Relaxed structures: GeBi2Ga2Te7

Hydrostatic pressure was applied to GeBi2Ga2Te7. The atoms and the lattice relaxed at each pressure.

GeBi2Ga2Te7 (P3m1), unstable to distortion according to a learned potential, relaxed in r2SCAN+rVV10 (VASP) (doubtful: two programs disagree under rev-vdW-DF2):
{"group": "P3m1", "cell": {"a": 4.188, "c": 23.922}, "sites": [["Bi", "1c", "2/3", "1/3", 0.1491], ["Bi", "1c", "2/3", "1/3", 0.4281], ["Ga", "1b", "1/3", "2/3", 0.5942], ["Ga", "1b", "1/3", "2/3", 0.8381], ["Ge", "1a", 0, 0, 0.9872], ["Te", "1a", 0, 0, 0.2255], ["Te", "1a", 0, 0, 0.5169], ["Te", "1a", 0, 0, 0.7833], ["Te", "1b", "1/3", "2/3", 0.0584], ["Te", "1b", "1/3", "2/3", 0.3514], ["Te", "1c", "2/3", "1/3", 0.6499], ["Te", "1c", "2/3", "1/3", 0.918]]}

GeBi2Ga2Te7 (P3m1), unstable to distortion according to a learned potential, relaxed in rev-vdW-DF2 (Quantum ESPRESSO) (doubtful: two programs disagree under rev-vdW-DF2):
{"group": "P3m1", "cell": {"a": 4.243, "c": 23.051}, "sites": [["Bi", "1c", "2/3", "1/3", 0.1521], ["Bi", "1c", "2/3", "1/3", 0.4286], ["Ga", "1b", "1/3", "2/3", 0.5997], ["Ga", "1b", "1/3", "2/3", 0.8309], ["Ge", "1a", 0, 0, 0.985], ["Te", "1a", 0, 0, 0.2319], ["Te", "1a", 0, 0, 0.5199], ["Te", "1a", 0, 0, 0.7722], ["Te", "1b", "1/3", "2/3", 0.0591], ["Te", "1b", "1/3", "2/3", 0.3483], ["Te", "1c", "2/3", "1/3", 0.6592], ["Te", "1c", "2/3", "1/3", 0.9131]]}

GeBi2Ga2Te7 (P3m1), unstable to distortion according to a learned potential, relaxed in LDA (GPAW):
{"group": "P3m1", "cell": {"a": 4.147, "c": 22.4}, "sites": [["Bi", "1c", "2/3", "1/3", 0.1528], ["Bi", "1c", "2/3", "1/3", 0.4285], ["Ga", "1b", "1/3", "2/3", 0.6001], ["Ga", "1b", "1/3", "2/3", 0.8308], ["Ge", "1a", 0, 0, 0.9843], ["Te", "1a", 0, 0, 0.2348], ["Te", "1a", 0, 0, 0.5213], ["Te", "1a", 0, 0, 0.771], ["Te", "1b", "1/3", "2/3", 0.058], ["Te", "1b", "1/3", "2/3", 0.3459], ["Te", "1c", "2/3", "1/3", 0.6606], ["Te", "1c", "2/3", "1/3", 0.9117]]}

GeBi2Ga2Te7 (P3m1), at 1.5 GPa, relaxed in r2SCAN+rVV10 (VASP) (doubtful: two programs disagree under rev-vdW-DF2):
{"group": "P3m1", "cell": {"a": 4.15, "c": 23.335}, "sites": [["Bi", "1c", "2/3", "1/3", 0.1511], ["Bi", "1c", "2/3", "1/3", 0.4277], ["Ga", "1b", "1/3", "2/3", 0.5965], ["Ga", "1b", "1/3", "2/3", 0.8351], ["Ge", "1a", 0, 0, 0.9863], ["Te", "1a", 0, 0, 0.2298], ["Te", "1a", 0, 0, 0.5183], ["Te", "1a", 0, 0, 0.7787], ["Te", "1b", "1/3", "2/3", 0.0585], ["Te", "1b", "1/3", "2/3", 0.3487], ["Te", "1c", "2/3", "1/3", 0.6537], ["Te", "1c", "2/3", "1/3", 0.9156]]}

GeBi2Ga2Te7 (P3m1), at 1.5 GPa, relaxed in rev-vdW-DF2 (Quantum ESPRESSO) (doubtful: two programs disagree under rev-vdW-DF2):
{"group": "P3m1", "cell": {"a": 4.209, "c": 22.569}, "sites": [["Bi", "1c", "2/3", "1/3", 0.153], ["Bi", "1c", "2/3", "1/3", 0.4288], ["Ga", "1b", "1/3", "2/3", 0.6007], ["Ga", "1b", "1/3", "2/3", 0.8298], ["Ge", "1a", 0, 0, 0.9841], ["Te", "1a", 0, 0, 0.2347], ["Te", "1a", 0, 0, 0.5215], ["Te", "1a", 0, 0, 0.769], ["Te", "1b", "1/3", "2/3", 0.0586], ["Te", "1b", "1/3", "2/3", 0.3465], ["Te", "1c", "2/3", "1/3", 0.6622], ["Te", "1c", "2/3", "1/3", 0.9111]]}

GeBi2Ga2Te7 (P3m1), at 1.5 GPa, relaxed in LDA (GPAW):
{"group": "P3m1", "cell": {"a": 4.111, "c": 22.143}, "sites": [["Bi", "1c", "2/3", "1/3", 0.1532], ["Bi", "1c", "2/3", "1/3", 0.4287], ["Ga", "1b", "1/3", "2/3", 0.6005], ["Ga", "1b", "1/3", "2/3", 0.8305], ["Ge", "1a", 0, 0, 0.9838], ["Te", "1a", 0, 0, 0.2366], ["Te", "1a", 0, 0, 0.5222], ["Te", "1a", 0, 0, 0.7694], ["Te", "1b", "1/3", "2/3", 0.0576], ["Te", "1b", "1/3", "2/3", 0.3447], ["Te", "1c", "2/3", "1/3", 0.6622], ["Te", "1c", "2/3", "1/3", 0.9106]]}

GeBi2Ga2Te7 (P3m1), at 3 GPa, relaxed in r2SCAN+rVV10 (VASP) (doubtful: two programs disagree under rev-vdW-DF2):
{"group": "P3m1", "cell": {"a": 4.12, "c": 22.963}, "sites": [["Bi", "1c", "2/3", "1/3", 0.1518], ["Bi", "1c", "2/3", "1/3", 0.4277], ["Ga", "1b", "1/3", "2/3", 0.5981], ["Ga", "1b", "1/3", "2/3", 0.8337], ["Ge", "1a", 0, 0, 0.9856], ["Te", "1a", 0, 0, 0.2321], ["Te", "1a", 0, 0, 0.5195], ["Te", "1a", 0, 0, 0.776], ["Te", "1b", "1/3", "2/3", 0.0582], ["Te", "1b", "1/3", "2/3", 0.3469], ["Te", "1c", "2/3", "1/3", 0.6564], ["Te", "1c", "2/3", "1/3", 0.914]]}

GeBi2Ga2Te7 (P3m1), at 3 GPa, relaxed in rev-vdW-DF2 (Quantum ESPRESSO) (doubtful: two programs disagree under rev-vdW-DF2):
{"group": "P3m1", "cell": {"a": 4.167, "c": 22.359}, "sites": [["Bi", "1c", "2/3", "1/3", 0.1534], ["Bi", "1c", "2/3", "1/3", 0.4287], ["Ga", "1b", "1/3", "2/3", 0.6006], ["Ga", "1b", "1/3", "2/3", 0.8299], ["Ge", "1a", 0, 0, 0.984], ["Te", "1a", 0, 0, 0.2364], ["Te", "1a", 0, 0, 0.522], ["Te", "1a", 0, 0, 0.768], ["Te", "1b", "1/3", "2/3", 0.0584], ["Te", "1b", "1/3", "2/3", 0.3452], ["Te", "1c", "2/3", "1/3", 0.663], ["Te", "1c", "2/3", "1/3", 0.9104]]}

GeBi2Ga2Te7 (P3m1), at 3 GPa, relaxed in LDA (GPAW):
{"group": "P3m1", "cell": {"a": 4.076, "c": 21.992}, "sites": [["Bi", "1c", "2/3", "1/3", 0.1533], ["Bi", "1c", "2/3", "1/3", 0.4289], ["Ga", "1b", "1/3", "2/3", 0.6006], ["Ga", "1b", "1/3", "2/3", 0.8304], ["Ge", "1a", 0, 0, 0.9835], ["Te", "1a", 0, 0, 0.2377], ["Te", "1a", 0, 0, 0.5229], ["Te", "1a", 0, 0, 0.7685], ["Te", "1b", "1/3", "2/3", 0.0573], ["Te", "1b", "1/3", "2/3", 0.3439], ["Te", "1c", "2/3", "1/3", 0.6631], ["Te", "1c", "2/3", "1/3", 0.9099]]}

GeBi2Ga2Te7 (P3m1), at 6 GPa, relaxed in r2SCAN+rVV10 (VASP):
{"group": "P3m1", "cell": {"a": 4.061, "c": 22.435}, "sites": [["Bi", "1c", "2/3", "1/3", 0.1527], ["Bi", "1c", "2/3", "1/3", 0.4282], ["Ga", "1b", "1/3", "2/3", 0.5994], ["Ga", "1b", "1/3", "2/3", 0.8319], ["Ge", "1a", 0, 0, 0.9844], ["Te", "1a", 0, 0, 0.2357], ["Te", "1a", 0, 0, 0.5214], ["Te", "1a", 0, 0, 0.7721], ["Te", "1b", "1/3", "2/3", 0.0578], ["Te", "1b", "1/3", "2/3", 0.3448], ["Te", "1c", "2/3", "1/3", 0.6599], ["Te", "1c", "2/3", "1/3", 0.9117]]}

GeBi2Ga2Te7 (P3m1), at 6 GPa, relaxed in rev-vdW-DF2 (Quantum ESPRESSO):
{"group": "P3m1", "cell": {"a": 4.09, "c": 22.109}, "sites": [["Bi", "1c", "2/3", "1/3", 0.1535], ["Bi", "1c", "2/3", "1/3", 0.429], ["Ga", "1b", "1/3", "2/3", 0.6005], ["Ga", "1b", "1/3", "2/3", 0.8302], ["Ge", "1a", 0, 0, 0.9834], ["Te", "1a", 0, 0, 0.2383], ["Te", "1a", 0, 0, 0.5231], ["Te", "1a", 0, 0, 0.767], ["Te", "1b", "1/3", "2/3", 0.0577], ["Te", "1b", "1/3", "2/3", 0.3436], ["Te", "1c", "2/3", "1/3", 0.6642], ["Te", "1c", "2/3", "1/3", 0.9093]]}

GeBi2Ga2Te7 (P3m1), at 6 GPa, relaxed in LDA (GPAW):
{"group": "P3m1", "cell": {"a": 4.007, "c": 21.822}, "sites": [["Bi", "1c", "2/3", "1/3", 0.1534], ["Bi", "1c", "2/3", "1/3", 0.4292], ["Ga", "1b", "1/3", "2/3", 0.6004], ["Ga", "1b", "1/3", "2/3", 0.8306], ["Ge", "1a", 0, 0, 0.9831], ["Te", "1a", 0, 0, 0.2392], ["Te", "1a", 0, 0, 0.5238], ["Te", "1a", 0, 0, 0.7674], ["Te", "1b", "1/3", "2/3", 0.0568], ["Te", "1b", "1/3", "2/3", 0.3427], ["Te", "1c", "2/3", "1/3", 0.6642], ["Te", "1c", "2/3", "1/3", 0.9091]]}
